Relaxed structures: Ti2CS

Hydrostatic pressure was applied to Ti2CS. The atoms and the lattice relaxed at each pressure.

Ti2CS (P63/mmc), relaxed in PBE (ABINIT):
{"group": "P6_3/mmc", "cell": {"a": 3.204, "c": 11.262}, "sites": [["C", "2a", 0, 0, 0], ["S", "2d", "1/3", "2/3", 0.75], ["Ti", "4f", "1/3", "2/3", 0.0991]]}

Ti2CS (P63/mmc), at 2 GPa, relaxed in PBE (ABINIT):
{"group": "P6_3/mmc", "cell": {"a": 3.192, "c": 11.224}, "sites": [["C", "2a", 0, 0, 0], ["S", "2d", "1/3", "2/3", 0.75], ["Ti", "4f", "1/3", "2/3", 0.0993]]}

Ti2CS (P63/mmc), at 4 GPa, relaxed in PBE (ABINIT):
{"group": "P6_3/mmc", "cell": {"a": 3.18, "c": 11.189}, "sites": [["C", "2a", 0, 0, 0], ["S", "2d", "1/3", "2/3", 0.75], ["Ti", "4f", "1/3", "2/3", 0.0995]]}

Ti2CS (P63/mmc), at 8 GPa, relaxed in PBE (ABINIT):
{"group": "P6_3/mmc", "cell": {"a": 3.158, "c": 11.123}, "sites": [["C", "2a", 0, 0, 0], ["S", "2d", "1/3", "2/3", 0.75], ["Ti", "4f", "1/3", "2/3", 0.0999]]}
